Relaxed structures: Cd2SSe

Shear strain was applied to Cd2SSe between [1-100] and [11-20]. The strain is the decrease of the right angle between them, in hundredths of a radian. Indices refer to the conventional cell of the ordered crystal (R-3m). On the cubic axes of the simpler crystal in which S and Se aren't told apart, [11-20] is of the type <110> and [1-100] is of the type <211>. Only the atoms relaxed in the strained cells.

Cd2SSe (R-3m), relaxed in r2SCAN (VASP):
{"group": "R-3m", "cell": {"a": 3.943, "c": 19.315}, "sites": [["Cd", "6c", 0, 0, 0.253], ["S", "3a", 0, 0, 0], ["Se", "3b", 0, 0, 0.5]]}

Cd2SSe (R-3m), relaxed in SOGGA (VASP):
{"group": "R-3m", "cell": {"a": 3.88, "c": 19.086}, "sites": [["Cd", "6c", 0, 0, 0.2534], ["S", "3a", 0, 0, 0], ["Se", "3b", 0, 0, 0.5]]}

Cd2SSe (R-3m), relaxed in rev-vdW-DF2 (VASP):
{"group": "R-3m", "cell": {"a": 3.944, "c": 19.389}, "sites": [["Cd", "6c", 0, 0, 0.2467], ["S", "3b", 0, 0, 0.5], ["Se", "3a", 0, 0, 0]]}

Cd2SSe (R-3m), relaxed in HSE06 (VASP):
{"group": "R-3m", "cell": {"a": 3.941, "c": 19.313}, "sites": [["Cd", "6c", 0, 0, 0.253], ["S", "3a", 0, 0, 0], ["Se", "3b", 0, 0, 0.5]]}

Cd2SSe (R-3m), relaxed in PBEsol+D3 (SIESTA):
{"group": "R-3m", "cell": {"a": 3.887, "c": 19.081}, "sites": [["Cd", "6c", 0, 0, 0.2465], ["S", "3b", 0, 0, 0.5], ["Se", "3a", 0, 0, 0]]}

Cd2SSe (R-3m), +1.5% shear strain between [1-100] and [11-20], relaxed in r2SCAN (VASP):
{"group": "P-1", "cell": {"a": 3.918, "b": 3.943, "c": 6.824, "alpha": 73.36, "beta": 73.39, "gamma": 60.65}, "sites": [["Cd", "2i", 0.253, 0.7523, 0.7409], ["S", "1g", 0, 0.5, 0.5], ["Se", "1d", 0.5, 0, 0]]}

Cd2SSe (R-3m), +1.5% shear strain between [1-100] and [11-20], relaxed in PBEsol (Quantum ESPRESSO):
{"group": "P-1", "cell": {"a": 3.874, "b": 3.899, "c": 6.772, "alpha": 73.42, "beta": 73.45, "gamma": 60.65}, "sites": [["Cd", "2i", 0.2534, 0.7524, 0.74], ["S", "1g", 0, 0.5, 0.5], ["Se", "1d", 0.5, 0, 0]]}

Cd2SSe (R-3m), +1.5% shear strain between [1-100] and [11-20], relaxed in SOGGA (VASP):
{"group": "P-1", "cell": {"a": 3.855, "b": 3.88, "c": 6.74, "alpha": 73.42, "beta": 73.46, "gamma": 60.65}, "sites": [["Cd", "2i", 0.2535, 0.7525, 0.7398], ["S", "1g", 0, 0.5, 0.5], ["Se", "1d", 0.5, 0, 0]]}

Cd2SSe (R-3m), +1.5% shear strain between [1-100] and [11-20], relaxed in rev-vdW-DF2 (VASP):
{"group": "P-1", "cell": {"a": 3.918, "b": 3.944, "c": 6.847, "alpha": 73.41, "beta": 73.45, "gamma": 60.65}, "sites": [["Cd", "2i", 0.2534, 0.7524, 0.74], ["S", "1g", 0, 0.5, 0.5], ["Se", "1d", 0.5, 0, 0]]}

Cd2SSe (R-3m), +1.5% shear strain between [1-100] and [11-20], relaxed in HSE06 (VASP):
{"group": "P-1", "cell": {"a": 3.916, "b": 3.942, "c": 6.82, "alpha": 73.35, "beta": 73.39, "gamma": 60.65}, "sites": [["Cd", "2i", 0.253, 0.7521, 0.741], ["S", "1g", 0, 0.5, 0.5], ["Se", "1d", 0.5, 0, 0]]}

Cd2SSe (R-3m), +1.5% shear strain between [1-100] and [11-20], relaxed in PBEsol+D3 (SIESTA):
{"group": "P-1", "cell": {"a": 3.861, "b": 3.886, "c": 6.745, "alpha": 73.41, "beta": 73.44, "gamma": 60.65}, "sites": [["Cd", "2i", 0.2535, 0.7525, 0.7397], ["S", "1g", 0, 0.5, 0.5], ["Se", "1d", 0.5, 0, 0]]}

Cd2SSe (R-3m), +3% shear strain between [1-100] and [11-20], relaxed in r2SCAN (VASP):
{"group": "P-1", "cell": {"a": 3.892, "b": 3.944, "c": 6.819, "alpha": 73.49, "beta": 73.57, "gamma": 61.29}, "sites": [["Cd", "2i", 0.2531, 0.7514, 0.741], ["S", "1g", 0, 0.5, 0.5], ["Se", "1d", 0.5, 0, 0]]}

Cd2SSe (R-3m), +3% shear strain between [1-100] and [11-20], relaxed in PBEsol (Quantum ESPRESSO):
{"group": "P-1", "cell": {"a": 3.849, "b": 3.899, "c": 6.768, "alpha": 73.55, "beta": 73.63, "gamma": 61.3}, "sites": [["Cd", "2i", 0.2535, 0.7514, 0.7401], ["S", "1g", 0, 0.5, 0.5], ["Se", "1d", 0.5, 0, 0]]}

Cd2SSe (R-3m), +3% shear strain between [1-100] and [11-20], relaxed in SOGGA (VASP):
{"group": "P-1", "cell": {"a": 3.83, "b": 3.881, "c": 6.736, "alpha": 73.56, "beta": 73.63, "gamma": 61.29}, "sites": [["Cd", "2i", 0.2537, 0.7517, 0.7398], ["S", "1g", 0, 0.5, 0.5], ["Se", "1d", 0.5, 0, 0]]}

Cd2SSe (R-3m), +3% shear strain between [1-100] and [11-20], relaxed in rev-vdW-DF2 (VASP):
{"group": "P-1", "cell": {"a": 3.893, "b": 3.944, "c": 6.843, "alpha": 73.55, "beta": 73.63, "gamma": 61.29}, "sites": [["Cd", "2i", 0.2535, 0.7515, 0.74], ["S", "1g", 0, 0.5, 0.5], ["Se", "1d", 0.5, 0, 0]]}

Cd2SSe (R-3m), +3% shear strain between [1-100] and [11-20], relaxed in HSE06 (VASP):
{"group": "P-1", "cell": {"a": 3.89, "b": 3.942, "c": 6.816, "alpha": 73.49, "beta": 73.57, "gamma": 61.29}, "sites": [["Cd", "2i", 0.253, 0.7512, 0.7411], ["S", "1g", 0, 0.5, 0.5], ["Se", "1d", 0.5, 0, 0]]}

Cd2SSe (R-3m), +3% shear strain between [1-100] and [11-20], relaxed in PBEsol+D3 (SIESTA):
{"group": "P-1", "cell": {"a": 3.835, "b": 3.886, "c": 6.74, "alpha": 73.54, "beta": 73.62, "gamma": 61.29}, "sites": [["Cd", "2i", 0.2536, 0.7515, 0.7397], ["S", "1g", 0, 0.5, 0.5], ["Se", "1d", 0.5, 0, 0]]}

Cd2SSe (R-3m), +4.5% shear strain between [1-100] and [11-20], relaxed in r2SCAN (VASP):
{"group": "P-1", "cell": {"a": 3.867, "b": 3.944, "c": 6.814, "alpha": 73.63, "beta": 73.75, "gamma": 61.95}, "sites": [["Cd", "2i", 0.2532, 0.7506, 0.741], ["S", "1g", 0, 0.5, 0.5], ["Se", "1d", 0.5, 0, 0]]}

Cd2SSe (R-3m), +4.5% shear strain between [1-100] and [11-20], relaxed in PBEsol (Quantum ESPRESSO):
{"group": "P-1", "cell": {"a": 3.824, "b": 3.9, "c": 6.763, "alpha": 73.69, "beta": 73.8, "gamma": 61.95}, "sites": [["Cd", "2i", 0.2537, 0.7507, 0.7401], ["S", "1g", 0, 0.5, 0.5], ["Se", "1d", 0.5, 0, 0]]}

Cd2SSe (R-3m), +4.5% shear strain between [1-100] and [11-20], relaxed in SOGGA (VASP):
{"group": "P-1", "cell": {"a": 3.805, "b": 3.881, "c": 6.731, "alpha": 73.69, "beta": 73.81, "gamma": 61.95}, "sites": [["Cd", "2i", 0.2538, 0.7509, 0.7399], ["S", "1g", 0, 0.5, 0.5], ["Se", "1d", 0.5, 0, 0]]}

Cd2SSe (R-3m), +4.5% shear strain between [1-100] and [11-20], relaxed in rev-vdW-DF2 (VASP):
{"group": "P-1", "cell": {"a": 3.867, "b": 3.945, "c": 6.838, "alpha": 73.68, "beta": 73.8, "gamma": 61.95}, "sites": [["Cd", "2i", 0.2536, 0.7507, 0.7401], ["S", "1g", 0, 0.5, 0.5], ["Se", "1d", 0.5, 0, 0]]}

Cd2SSe (R-3m), +4.5% shear strain between [1-100] and [11-20], relaxed in HSE06 (VASP):
{"group": "P-1", "cell": {"a": 3.865, "b": 3.942, "c": 6.811, "alpha": 73.62, "beta": 73.75, "gamma": 61.95}, "sites": [["Cd", "2i", 0.2531, 0.7503, 0.7412], ["S", "1g", 0, 0.5, 0.5], ["Se", "1d", 0.5, 0, 0]]}

Cd2SSe (R-3m), +4.5% shear strain between [1-100] and [11-20], relaxed in PBEsol+D3 (SIESTA):
{"group": "P-1", "cell": {"a": 3.81, "b": 3.887, "c": 6.735, "alpha": 73.68, "beta": 73.8, "gamma": 61.95}, "sites": [["Cd", "2i", 0.2538, 0.7507, 0.7397], ["S", "1g", 0, 0.5, 0.5], ["Se", "1d", 0.5, 0, 0]]}
